Relaxed structures: SrPd2In

Films of SrPd2In were cut with (10-10) or (11-20) faces. Each has the bulk's composition, and bare surfaces. Indices refer to the conventional cell of the ordered crystal (P63/mmc). The in-plane lattice was held at the bulk's, and all atoms relaxed.

The (10-10) surface of SrPd2In (P63/mmc), 7.9 Å film, relaxed in r2SCAN:
16
Lattice="4.6165 0 0 0 10.2799 0 0 0 19.6186" pbc="T T F"
Sr 0 2.57 6.832
Pd 0 6.344 6.764
Pd 0 9.076 6.764
In 2.308 5.439 7.758
In 2.308 9.981 7.758
Pd 0 0.472 9.048
Pd 0 4.668 9.048
Sr 0 7.71 9.437
Sr 2.308 2.57 10.182
Pd 2.308 5.612 10.57
Pd 2.308 9.808 10.57
In 0 0.299 11.86
In 0 4.841 11.86
Sr 2.308 7.71 12.787
Pd 2.308 1.204 12.854
Pd 2.308 3.936 12.854

The (10-10) surface of SrPd2In (P63/mmc), 7.9 Å film, relaxed in PBEsol:
16
Lattice="4.5874 0 0 0 10.0966 0 0 0 19.6186" pbc="T T F"
Sr 0 2.524 6.846
Pd 0 6.228 6.781
Pd 0 8.917 6.781
In 2.294 5.374 7.78
In 2.294 9.771 7.78
Pd 0 0.476 9.052
Pd 0 4.573 9.052
Sr 0 7.572 9.453
Sr 2.294 2.524 10.165
Pd 2.294 5.524 10.566
Pd 2.294 9.621 10.566
In 0 0.326 11.838
In 0 4.723 11.838
Pd 2.294 1.18 12.837
Pd 2.294 3.868 12.837
Sr 2.294 7.572 12.773

The (11-20) surface of SrPd2In (P63/mmc), 9.2 Å film, relaxed in r2SCAN:
32
Lattice="10.2799 0 0 0 7.9959 0 0 0 19.8782" pbc="T T F"
Sr 7.71 1.152 6.441
Sr 2.57 6.844 6.441
In 0 3.998 6.512
In 5.14 3.998 6.512
Pd 0.438 1.343 6.613
Pd 4.702 1.343 6.613
Pd 5.578 6.653 6.613
Pd 9.842 6.653 6.613
Sr 2.57 2.638 8.717
Sr 7.71 5.358 8.717
Pd 5.844 2.666 8.789
Pd 9.576 2.666 8.789
Pd 0.704 5.33 8.789
Pd 4.436 5.33 8.789
In 0 0 8.875
In 5.14 0 8.875
In 0 3.998 11.004
In 5.14 3.998 11.004
Pd 0.704 1.332 11.089
Pd 4.436 1.332 11.089
Pd 5.844 6.664 11.089
Pd 9.576 6.664 11.089
Sr 7.71 1.36 11.162
Sr 2.57 6.636 11.162
Pd 5.578 2.655 13.265
Pd 9.842 2.655 13.265
Pd 0.438 5.341 13.265
Pd 4.702 5.341 13.265
In 0 0 13.366
In 5.14 0 13.366
Sr 2.57 2.846 13.437
Sr 7.71 5.15 13.437

The (11-20) surface of SrPd2In (P63/mmc), 9.2 Å film, relaxed in PBEsol:
32
Lattice="10.0966 0 0 0 7.9456 0 0 0 19.8782" pbc="T T F"
Sr 7.572 1.129 6.453
In 0 3.973 6.529
In 5.048 3.973 6.529
Sr 2.524 6.816 6.453
Pd 0.444 1.332 6.639
Pd 4.604 1.332 6.639
Pd 5.493 6.613 6.639
Pd 9.652 6.613 6.639
Sr 2.524 2.614 8.722
Sr 7.572 5.332 8.722
Pd 5.772 2.646 8.792
Pd 9.373 2.646 8.792
Pd 0.723 5.3 8.792
Pd 4.325 5.3 8.792
In 0 0 8.892
In 5.048 0 8.892
In 0 3.973 10.986
In 5.048 3.973 10.986
Pd 0.723 1.327 11.087
Pd 4.325 1.327 11.087
Pd 5.772 6.618 11.087
Pd 9.373 6.618 11.087
Sr 7.572 1.359 11.156
Sr 2.524 6.586 11.156
Pd 5.493 2.641 13.239
Pd 9.652 2.641 13.239
Pd 0.444 5.305 13.239
Pd 4.604 5.305 13.239
In 0 0 13.349
In 5.048 0 13.349
Sr 2.524 2.844 13.425
Sr 7.572 5.102 13.425
